Relaxed structures: Sc3In3AlN7

Biaxial strain was applied to Sc3In3AlN7 in the (001) plane. Positive strain is tensile. Indices refer to the conventional cell of the ordered crystal (Cm). The atoms and the rest of the lattice relaxed, so that the only stress is the imposed one.

Sc3In3AlN7 (Cm), +1% biaxial strain in the (001) plane, relaxed in r2SCAN (VASP):
{"group": "Cm", "cell": {"a": 14.082, "b": 3.229, "c": 7.796, "beta": 112.04}, "sites": [["Al", "2a", 0.0733, 0.5, 0.7141], ["In", "2a", 0.2117, 0.5, 0.1372], ["In", "2a", 0.3608, 0.5, 0.5786], ["In", "2a", 0.4299, 0, 0.2864], ["N", "2a", 0.0094, 0, 0.5225], ["N", "2a", 0.0721, 0.5, 0.2159], ["N", "2a", 0.1349, 0, 0.9051], ["N", "2a", 0.2064, 0.5, 0.6471], ["N", "2a", 0.2868, 0, 0.3587], ["N", "2a", 0.3552, 0.5, 0.0605], ["N", "2a", 0.4367, 0, 0.7913], ["Sc", "2a", 0.0007, 0, 0.9939], ["Sc", "2a", 0.1411, 0, 0.4335], ["Sc", "2a", 0.2811, 0, 0.8552]]}

Sc3In3AlN7 (Cm), +1% biaxial strain in the (001) plane, relaxed in PBEsol (Quantum ESPRESSO):
{"group": "Cm", "cell": {"a": 14.001, "b": 3.211, "c": 7.744, "beta": 112.05}, "sites": [["Al", "2a", 0.0733, 0.5, 0.7145], ["In", "2a", 0.2116, 0.5, 0.1365], ["In", "2a", 0.3606, 0.5, 0.5795], ["In", "2a", 0.4297, 0, 0.2859], ["N", "2a", 0.0093, 0, 0.5223], ["N", "2a", 0.0723, 0.5, 0.2164], ["N", "2a", 0.135, 0, 0.9052], ["N", "2a", 0.2067, 0.5, 0.6465], ["N", "2a", 0.2868, 0, 0.3583], ["N", "2a", 0.3551, 0.5, 0.0585], ["N", "2a", 0.4365, 0, 0.7935], ["Sc", "2a", 0.0006, 0, 0.9947], ["Sc", "2a", 0.141, 0, 0.4332], ["Sc", "2a", 0.2816, 0, 0.8551]]}

Sc3In3AlN7 (Cm), +2% biaxial strain in the (001) plane, relaxed in r2SCAN (VASP):
{"group": "Cm", "cell": {"a": 14.221, "b": 3.261, "c": 7.778, "beta": 112.39}, "sites": [["Al", "2a", 0.0741, 0.5, 0.7137], ["In", "2a", 0.2117, 0.5, 0.138], ["In", "2a", 0.3614, 0.5, 0.5783], ["In", "2a", 0.4298, 0, 0.2858], ["N", "2a", 0.0093, 0, 0.5215], ["N", "2a", 0.0721, 0.5, 0.2157], ["N", "2a", 0.1352, 0, 0.9059], ["N", "2a", 0.2057, 0.5, 0.6476], ["N", "2a", 0.2868, 0, 0.3592], ["N", "2a", 0.3552, 0.5, 0.0608], ["N", "2a", 0.4366, 0, 0.791], ["Sc", "2a", 0.0009, 0, 0.9933], ["Sc", "2a", 0.1406, 0, 0.4334], ["Sc", "2a", 0.2807, 0, 0.8559]]}

Sc3In3AlN7 (Cm), +2% biaxial strain in the (001) plane, relaxed in PBEsol (Quantum ESPRESSO):
{"group": "Cm", "cell": {"a": 14.139, "b": 3.243, "c": 7.724, "beta": 112.39}, "sites": [["Al", "2a", 0.0739, 0.5, 0.7141], ["In", "2a", 0.2115, 0.5, 0.1373], ["In", "2a", 0.3611, 0.5, 0.5793], ["In", "2a", 0.4296, 0, 0.2853], ["N", "2a", 0.0092, 0, 0.5213], ["N", "2a", 0.0723, 0.5, 0.2162], ["N", "2a", 0.1352, 0, 0.906], ["N", "2a", 0.2062, 0.5, 0.6469], ["N", "2a", 0.2868, 0, 0.3588], ["N", "2a", 0.3552, 0.5, 0.0586], ["N", "2a", 0.4366, 0, 0.7932], ["Sc", "2a", 0.0008, 0, 0.9941], ["Sc", "2a", 0.1405, 0, 0.4331], ["Sc", "2a", 0.2812, 0, 0.8558]]}

Sc3In3AlN7 (Cm), +3% biaxial strain in the (001) plane, relaxed in r2SCAN (VASP):
{"group": "Cm", "cell": {"a": 14.361, "b": 3.293, "c": 7.763, "beta": 112.74}, "sites": [["Al", "2a", 0.0761, 0.5, 0.7129], ["In", "2a", 0.2116, 0.5, 0.1387], ["In", "2a", 0.3622, 0.5, 0.578], ["In", "2a", 0.4297, 0, 0.2852], ["N", "2a", 0.0093, 0, 0.5207], ["N", "2a", 0.0721, 0.5, 0.2153], ["N", "2a", 0.1352, 0, 0.9064], ["N", "2a", 0.2046, 0.5, 0.6481], ["N", "2a", 0.2867, 0, 0.36], ["N", "2a", 0.355, 0.5, 0.0615], ["N", "2a", 0.4351, 0, 0.7914], ["Sc", "2a", 0.0011, 0, 0.9922], ["Sc", "2a", 0.1403, 0, 0.4329], ["Sc", "2a", 0.281, 0, 0.8566]]}

Sc3In3AlN7 (Cm), +3% biaxial strain in the (001) plane, relaxed in PBEsol (Quantum ESPRESSO):
{"group": "Cm", "cell": {"a": 14.278, "b": 3.275, "c": 7.705, "beta": 112.72}, "sites": [["Al", "2a", 0.0748, 0.5, 0.7136], ["In", "2a", 0.2114, 0.5, 0.1383], ["In", "2a", 0.3617, 0.5, 0.579], ["In", "2a", 0.4295, 0, 0.2847], ["N", "2a", 0.0092, 0, 0.5202], ["N", "2a", 0.0723, 0.5, 0.216], ["N", "2a", 0.1355, 0, 0.9068], ["N", "2a", 0.2053, 0.5, 0.6474], ["N", "2a", 0.2869, 0, 0.3595], ["N", "2a", 0.3552, 0.5, 0.0589], ["N", "2a", 0.4364, 0, 0.7929], ["Sc", "2a", 0.001, 0, 0.9933], ["Sc", "2a", 0.14, 0, 0.4329], ["Sc", "2a", 0.2808, 0, 0.8565]]}

Sc3In3AlN7 (Cm), +3% biaxial strain in the (001) plane, other dimensions held, relaxed in r2SCAN (VASP):
{"group": "Cm", "cell": {"a": 14.361, "b": 3.293, "c": 7.849, "beta": 112.27}, "sites": [["Al", "2a", 0.0737, 0.5, 0.7136], ["In", "2a", 0.2118, 0.5, 0.1396], ["In", "2a", 0.3624, 0.5, 0.5784], ["In", "2a", 0.4294, 0, 0.2842], ["N", "2a", 0.0096, 0, 0.521], ["N", "2a", 0.0721, 0.5, 0.2157], ["N", "2a", 0.1355, 0, 0.9069], ["N", "2a", 0.2052, 0.5, 0.6481], ["N", "2a", 0.2874, 0, 0.3598], ["N", "2a", 0.3548, 0.5, 0.0601], ["N", "2a", 0.438, 0, 0.7903], ["Sc", "2a", 0.0011, 0, 0.9924], ["Sc", "2a", 0.14, 0, 0.434], ["Sc", "2a", 0.2791, 0, 0.8559]]}

Sc3In3AlN7 (Cm), +3% biaxial strain in the (001) plane, other dimensions held, relaxed in PBEsol (Quantum ESPRESSO):
{"group": "Cm", "cell": {"a": 14.278, "b": 3.275, "c": 7.799, "beta": 112.27}, "sites": [["Al", "2a", 0.0737, 0.5, 0.7142], ["In", "2a", 0.2117, 0.5, 0.1389], ["In", "2a", 0.362, 0.5, 0.5793], ["In", "2a", 0.4292, 0, 0.2838], ["N", "2a", 0.0095, 0, 0.521], ["N", "2a", 0.0722, 0.5, 0.2163], ["N", "2a", 0.1355, 0, 0.9068], ["N", "2a", 0.2058, 0.5, 0.6473], ["N", "2a", 0.2875, 0, 0.3593], ["N", "2a", 0.3548, 0.5, 0.0579], ["N", "2a", 0.4377, 0, 0.7926], ["Sc", "2a", 0.0008, 0, 0.9932], ["Sc", "2a", 0.1398, 0, 0.4337], ["Sc", "2a", 0.2797, 0, 0.8558]]}
